InAl3PSbAs2 (Amm2)

InAl3PSbAs2 was derived from GaAl3PSb3 (Amm2; itself made from AlSb by substitution) by replacing 66.7% of the Sb by As in an ordered pattern, then replacing Ga by In.

How was it computed?
The geometry is from PBE (VASP, 520 eV cutoff) under symmetry constraints. Single-point runs followed with MS2 (GPAW). Values from the machine-learned potential PET-OMat-S follow a separate relaxation.

Computing times, on virtual CPUs of a shared server
Method | k-points | One run
PBE (VASP) | 6×4×4 | not given
MS2 (GPAW) | 6×4×4 | 6.3 min on 2 CPUs
PET-OMat-S | n/a | under 1 s on 1 CPU
One run is the wall time to compute the 8-atom cell from scratch, at fixed geometry with those k-points, plus any analysis of its bands, orbitals and charges, which differs between methods.

The formation energy's elemental references include orthorhombic P.

Where are the atoms?
data_InAl3PSbAs2
_symmetry_space_group_name_H-M 'Amm2'
_symmetry_Int_Tables_number 38
_cell_length_a 4.164
_cell_length_b 8.389
_cell_length_c 11.795
_cell_angle_alpha 90
_cell_angle_beta 90
_cell_angle_gamma 90
loop_
_atom_site_label
_atom_site_fract_x
_atom_site_fract_y
_atom_site_fract_z
Al1 0 0 0.0059
Al2 0.5 0.234 0.2523
P1 0.5 0 0.1262
In1 0 0 0.4881
As1 0 0.2627 0.3694
Sb1 0.5 0 0.6365

In has 2 As at 2.61 and 2 Sb at 2.72 Å.

What does the calculation predict?
Property | Method and value
Band gap (eV) | PBE gives 0.00, MS2 gives 0.42
Formation energy (eV/atom) | PBE gives −0.302, PET-OMat-S gives −0.301
Volume per atom (Å³) | PBE gives 25.75, PET-OMat-S gives 25.73
Bulk modulus (GPa) | PET-OMat-S gives 57

It has no band gap in PBE. The tight-binding model GFN1-xTB has no result, as it failed a test of convergence.

What is known of its stability?
At 0 K, PET-OMat-S finds no imaginary vibration in a supercell of 16 atoms.